Crystal record: GaVO4 (C2/m)

This crystal was built from GaNbO4 (C2) by replacing Nb by V.

How was it computed?
r2SCAN: meta-GGA DFT (VASP), gave the structure
HSE06: hybrid DFT (VASP), at the r2SCAN geometry
PBEsol: plane-wave DFT (VASP), relaxed for itself

Computing times, on virtual CPUs of a shared Intel Xeon server
Method | k-points | One run
r2SCAN (VASP) | 7×7×4 | 3.9 min on 4 CPUs
PBEsol (VASP) | 7×7×4 | 3.3 min on 2 CPUs
OFR2 (VASP) | 7×7×4 | 6.2 min on 1 CPU
SCAN (VASP) | 7×7×4 | 16 min on 1 CPU
HSE06 (VASP) | 4×4×2 | 14 min on 16 CPUs
One run is the wall time to compute the 12-atom cell from scratch, at fixed geometry with those k-points, plus any analysis of its bands, orbitals and charges, which differs between methods.

What does the calculation predict?
Method | Band gap (eV) | Formation energy (eV/atom) | Volume per atom (Å³) | Harmonic-mean hole mass (m_e)
r2SCAN | 2.49 | −2.337 | 11.35 | 2.14
HSE06 | 3.62 | n/a | n/a | n/a
PBEsol | 2.20 | −2.194 | 11.32 | 2.27

In r2SCAN the gap is indirect; the valence edge is mainly O p; the conduction edge is mainly V d.

What is known of its stability?
At 0 K, the machine-learned potential PET-OMat-S finds no imaginary vibration at the zone centre.

Where are the atoms?
The crystal is monoclinic (C2/m). Its primitive cell in POSCAR format:
GaVO4
1.0
6.0314 -1.8136 -0.0129
6.0314 1.8136 -0.0129
-1.95 0 6.231
O Ga V
8 2 2
Direct
0.0555 0.0439 0.3524
0.9561 0.9445 0.6476
0.1417 0.1301 0.9965
0.8699 0.8583 0.0035
0.6341 0.6225 0.6942
0.3775 0.3659 0.3058
0.7504 0.7388 0.3481
0.2612 0.2496 0.6519
0.2049 0.1933 0.306
0.8067 0.7951 0.694
0.105 0.0934 0.7312
0.9066 0.895 0.2688

V has 5 O at 1.65 to 2.10 Å; Ga has 6 O at 1.89 to 2.15 Å.